Relaxed structures: HgTe

In HgTe, every Te atom was replaced by O, S or Se. Each began in the structure of HgTe, and the atoms and the lattice relaxed within its symmetry.

HgTe (P3221), relaxed in PBEsol (our DFT code):
{"group": "P3_221", "cell": {"a": 4.512, "c": 10.156}, "sites": [["Hg", "3a", 0, 0.3557, "1/3"], ["Te", "3b", 0, 0.4585, "5/6"]]}

HgTe (P3221), relaxed in MS-B86bl (VASP) (doubtful: it relaxed to a cell whose proportions differ from the given one's by over 8%):
{"group": "P3_221", "cell": {"a": 5.04, "c": 10.413}, "sites": [["Hg", "3a", 0, 0.2433, "1/3"], ["Te", "3b", 0, 0.5369, "5/6"]]}

HgTe (P3221), relaxed in rev-vdW-DF2 (CP2K):
{"group": "P3_221", "cell": {"a": 4.613, "c": 10.425}, "sites": [["Hg", "3a", 0, 0.345, "1/3"], ["Te", "3b", 0, 0.4593, "5/6"]]}

HgO (P3221), relaxed in PBEsol (our DFT code):
{"group": "P3_221", "cell": {"a": 3.614, "c": 8.743}, "sites": [["Hg", "3a", 0, 0.234, "1/3"], ["O", "3b", 0, 0.5497, "5/6"]]}

HgO (P3221), relaxed in r2SCAN (our DFT code):
{"group": "P3_221", "cell": {"a": 3.631, "c": 8.82}, "sites": [["Hg", "3a", 0, 0.2304, "1/3"], ["O", "3b", 0, 0.5538, "5/6"]]}

HgO (P3221), relaxed in MS-B86bl (VASP):
{"group": "P3_221", "cell": {"a": 3.895, "c": 9.053}, "sites": [["Hg", "3a", 0, 0.1956, "1/3"], ["O", "3b", 0, 0.5987, "5/6"]]}

HgS (P3221), relaxed in PBEsol (our DFT code):
{"group": "P3_221", "cell": {"a": 4.14, "c": 9.411}, "sites": [["Hg", "3a", 0, 0.2885, "1/3"], ["S", "3b", 0, 0.5008, "5/6"]]}

HgS (P3221), relaxed in MS-B86bl (VASP) (doubtful: it relaxed to a cell whose proportions differ from the given one's by over 8%):
{"group": "P3_221", "cell": {"a": 4.942, "c": 9.839}, "sites": [["Hg", "3a", 0, 0.1842, "1/3"], ["S", "3b", 0, 0.6095, "5/6"]]}

HgSe (P3221), relaxed in PBEsol (our DFT code):
{"group": "P3_221", "cell": {"a": 4.258, "c": 9.672}, "sites": [["Hg", "3a", 0, 0.3262, "1/3"], ["Se", "3b", 0, 0.4733, "5/6"]]}

HgSe (P3221), relaxed in rev-vdW-DF2 (CP2K):
{"group": "P3_221", "cell": {"a": 4.33, "c": 9.892}, "sites": [["Hg", "3a", 0, 0.3232, "1/3"], ["Se", "3b", 0, 0.4712, "5/6"]]}
